Tetragonal TaCoNi from first principles

The starting structure is a calculated one from the Alexandria database (agm003159339).

PBEsol: plane-wave DFT (VASP), gave the structure
PET-OMat-S: machine-learned potential, relaxed for itself
r2SCAN: meta-GGA DFT (VASP), at the PBEsol geometry
MVS: meta-GGA DFT (VASP), at the PBEsol geometry

Computing times, on virtual CPUs of a shared AMD EPYC server
Method | k-points | One run
PBEsol (VASP) | 12×12×12 | not given
r2SCAN (VASP) | 12×12×12 | not given
MVS (VASP) | 12×12×12 | not given
PET-OMat-S | n/a | under 1 s on 1 CPU
PBEsol+DMFT (w2dynamics) | 12×12×12 | 10 min on 8 CPUs
One run is the wall time to compute the 3-atom cell from scratch, at fixed geometry with those k-points, plus any analysis of its bands, orbitals and charges, which differs between methods. DMFT's k-points and times are for primitive cells, which can have fewer atoms, and one run covers its bands and all the iterations of its loop.

MVS is the meta-GGA “made very simple”, a forerunner of SCAN. The density of states is a broadened average over interpolated bands, and can be 20% or more from the value at the Fermi level itself. Bulk TaCoNi was computed with parallel spins. At its relaxed geometry under PBEsol, the lower of two antiparallel starts ends within 15 meV per magnetic atom, so the true order is left open.

data_TaCoNi
_symmetry_space_group_name_H-M 'I4mm'
_symmetry_Int_Tables_number 107
_cell_length_a 3.102
_cell_length_b 3.102
_cell_length_c 7.894
_cell_angle_alpha 90
_cell_angle_beta 90
_cell_angle_gamma 90
loop_
_atom_site_label
_atom_site_fract_x
_atom_site_fract_y
_atom_site_fract_z
Co1 0 0 0.6628
Ni1 0 0 0.3321
Ta1 0 0 0.0002

Formation energy (eV/atom): PBEsol gives −0.229, PET-OMat-S gives −0.216
Spin moment per atom (μB): PBEsol gives 0.10, r2SCAN gives 0.21, MVS gives 0.18
Volume per atom (Å³): PBEsol gives 12.66, PET-OMat-S gives 13.15
Bulk modulus (GPa): PBEsol gives 235, PET-OMat-S gives 200
Density of states at E_F (states/eV per atom): PBEsol gives 0.89, r2SCAN gives 0.80, MVS gives 1.00
Shear modulus (GPa): PBEsol gives 56, PET-OMat-S gives 55
Highest phonon at Γ (cm⁻¹): PBEsol gives 250, PET-OMat-S gives 235

It has no band gap in PBEsol, and the states at the Fermi level are mainly Co d and Ni d. Dynamical mean-field theory (PBEsol+DMFT in w2dynamics; U = 7.3 eV and J = 0.88 eV on Co d; U = 8.5 eV and J = 0.93 eV on Ni d) describes the paramagnet at 600 K. Such results depend on U and J. The paramagnet is a Fermi liquid. It has a mass enhancement of 1.5 and no large unscreened d moment.

At 0 K, PBEsol finds no imaginary vibration at the zone centre.